Relaxed structures: La2ZnSi

One point defect at a time was put into La2ZnSi: Zn-on-La antisite (next to 4 Si and 3 Zn); C interstitial. The perfect cell has 32 atoms. Its lattice was held, and the atoms relaxed.

La2ZnSi (P21/m), relaxed in PBEsol:
{"group": "P2_1/m", "cell": {"a": 6.058, "b": 4.105, "c": 8.652, "beta": 109.4}, "sites": [["La", "2e", 0.2144, 0.75, 0.4183], ["La", "2e", 0.2824, 0.25, 0.0648], ["Si", "2e", 0.3547, 0.25, 0.7101], ["Zn", "2e", 0.1671, 0.75, 0.7762]]}

La2ZnSi (P21/m), relaxed in r2SCAN+rVV10:
{"group": "P2_1/m", "cell": {"a": 6.093, "b": 4.154, "c": 8.804, "beta": 108.81}, "sites": [["La", "2e", 0.2086, 0.75, 0.42], ["La", "2e", 0.2841, 0.25, 0.0612], ["Si", "2e", 0.3587, 0.25, 0.709], ["Zn", "2e", 0.1705, 0.75, 0.7755]]}

A neutral Zn-on-La antisite (next to 4 Si and 3 Zn) in La2ZnSi (P21/m), 32-atom cell, relaxed in r2SCAN:
32
Lattice="3.2494 0 8.3883 -6.1299 8.3454 -0.015 -6.1299 -8.3454 -0.015" pbc="T T T"
La -4.534 1.029 0.48
La -4.534 5.23 0.48
La -10.687 1.147 0.643
La -4.557 -3.234 0.658
Zn -7.79 -3.157 1.843
Zn -1.583 -3.09 1.867
Zn -7.712 1.003 1.852
Zn -1.66 1.071 1.858
Si -3.201 3.13 2.321
Si -9.125 -1.037 2.437
Si -8.962 3.13 2.362
Si -2.995 -1.049 2.452
Zn -6.851 -5.216 3.265
La -6.039 -1.075 3.584
La 0.091 -1.011 3.599
La -6.065 3.13 3.589
La -3.011 -3.219 4.796
La -9.141 1.132 4.781
La -2.88 1.112 4.818
La -2.88 5.147 4.818
Si -6.007 1.036 5.964
Zn -0.865 3.13 6.034
Si -6.007 5.223 5.964
Si -5.92 -2.996 6.094
Si 0.21 0.909 6.109
Zn -1.262 -1.103 6.539
Zn -7.392 -0.983 6.524
Zn -7.382 3.13 6.548
La -4.389 -1.005 7.841
La -4.483 3.13 7.836
La -4.424 -5.216 7.907
La 1.741 -1.081 7.856

A neutral Zn-on-La antisite (next to 4 Si and 3 Zn) in La2ZnSi (P21/m), 32-atom cell, relaxed in PBEsol:
32
Lattice="3.1876 0 8.159 -6.0578 8.211 0.0026 -6.0578 -8.211 0.0026" pbc="T T T"
La -4.492 1.028 0.512
La -4.492 5.13 0.512
La -4.535 -3.154 0.638
La -10.593 1.102 0.641
Zn -1.564 -3.04 1.794
Zn -7.622 0.988 1.797
Zn -7.661 -3.126 1.854
Zn -1.603 1.073 1.851
Si -8.877 3.079 2.293
Si -3.089 3.079 2.316
Si -8.999 -1.023 2.379
Si -2.941 -1.03 2.376
Zn -6.572 -5.132 3.333
La -5.927 -1.048 3.464
La 0.131 -1.004 3.461
La -5.968 3.079 3.47
La -3.024 -3.168 4.68
La -9.082 1.116 4.682
La -2.937 1.073 4.726
La -2.937 5.086 4.726
Si -5.961 1.011 5.821
Si -5.961 5.147 5.821
Si -5.947 -3.011 5.884
Si 0.111 0.958 5.881
Zn -1.079 3.079 6.141
Zn -1.27 -1.072 6.356
Zn -7.328 -0.98 6.359
Zn -7.311 3.079 6.37
La -4.339 -1.051 7.615
La 1.719 -1.002 7.613
La -4.389 3.079 7.586
La -4.369 -5.132 7.681

A neutral C interstitial in La2ZnSi (P21/m), 32-atom cell, relaxed in r2SCAN:
33
Lattice="3.2494 0 8.3883 -6.1299 8.3454 -0.015 -6.1299 -8.3454 -0.015" pbc="T T T"
La -10.676 1.064 0.549
La -4.429 5.258 0.453
La -4.546 1.107 0.564
La -4.625 -3.087 0.688
Zn -7.732 -3.087 1.719
Zn -1.544 0.965 1.828
Zn -7.674 1.205 1.813
Zn -1.629 -3.087 1.86
Si -9.068 -0.943 2.325
Si -2.938 3.113 2.34
Si -2.987 -5.18 2.399
Si -2.987 -0.995 2.399
La -6.025 -5.235 3.507
La -6.025 -0.94 3.507
La 0.194 -1.221 3.727
La -5.935 3.392 3.712
La -3.082 -3.087 4.739
La -2.609 5.258 4.657
La -9.099 1.06 4.774
La -2.969 1.111 4.789
C -4.81 5.258 5.49
Si -6 1.176 5.948
Si -5.88 -3.087 6
Si 0.13 0.994 5.963
Si -0.386 -3.087 6.176
Zn -7.278 -0.947 6.485
Zn -1.149 3.118 6.5
Zn -1.413 -5.263 6.582
Zn -1.413 -0.912 6.582
La 1.641 -1.237 7.635
La -4.489 3.408 7.62
La -4.426 -5.257 7.818
La -4.426 -0.918 7.818

A neutral C interstitial in La2ZnSi (P21/m), 32-atom cell, relaxed in PBEsol:
33
Lattice="3.1876 0 8.159 -6.0578 8.211 0.0026 -6.0578 -8.211 0.0026" pbc="T T T"
La -4.437 5.173 0.496
La -10.59 1.051 0.59
La -4.532 1.085 0.587
La -4.606 -3.038 0.694
Zn -7.651 -3.038 1.673
Zn -1.621 -3.038 1.815
Zn -1.534 0.957 1.78
Zn -7.592 1.179 1.782
Si -2.947 -5.096 2.342
Si -2.947 -0.979 2.342
Si -8.958 -0.929 2.276
Si -2.9 3.065 2.273
La -5.921 -5.135 3.417
La -5.921 -0.94 3.417
La 0.207 -1.198 3.6
La -5.851 3.333 3.603
La -2.57 5.173 4.536
La -3.093 -3.038 4.655
La -9.047 1.035 4.695
La -2.989 1.1 4.692
C -4.753 5.173 5.346
Si 0.102 0.987 5.805
Si -5.956 1.149 5.808
Si -5.844 -3.038 5.899
Si -0.399 -3.038 6.006
Zn -1.401 -5.182 6.409
Zn -7.228 -0.934 6.353
Zn -1.401 -0.893 6.409
Zn -1.17 3.07 6.351
La 1.628 -1.212 7.424
La -4.43 3.348 7.427
La -4.362 -5.185 7.6
La -4.362 -0.89 7.6

A neutral C interstitial in La2ZnSi (P21/m), 32-atom cell, relaxed in r2SCAN+rVV10:
33
Lattice="3.2318 0 8.3422 -6.093 8.3084 -0.0164 -6.093 -8.3084 -0.0164" pbc="T T T"
La -10.624 1.064 0.547
La -4.424 5.235 0.456
La -4.531 1.097 0.563
La -4.613 -3.074 0.687
Zn -7.693 -3.074 1.702
Zn -1.533 0.962 1.815
Zn -7.626 1.198 1.798
Zn -1.617 -3.074 1.85
Si -9.015 -0.937 2.306
Si -2.922 3.098 2.322
Si -2.965 -5.157 2.384
Si -2.965 -0.991 2.384
La -5.981 -5.207 3.481
La -5.981 -0.941 3.481
La 0.2 -1.213 3.697
La -5.893 3.374 3.681
La -2.579 5.235 4.625
La -3.069 -3.074 4.718
La -9.053 1.054 4.751
La -2.96 1.107 4.767
C -4.773 5.235 5.455
Si 0.131 0.989 5.932
Si -5.962 1.172 5.916
Si -5.846 -3.074 5.976
Si -0.382 -3.074 6.148
Zn -7.236 -0.942 6.45
Zn -1.402 -5.239 6.542
Zn -1.402 -0.909 6.542
Zn -1.143 3.103 6.466
La 1.648 -1.23 7.597
La -4.445 3.391 7.581
La -4.387 -5.236 7.77
La -4.387 -0.912 7.77
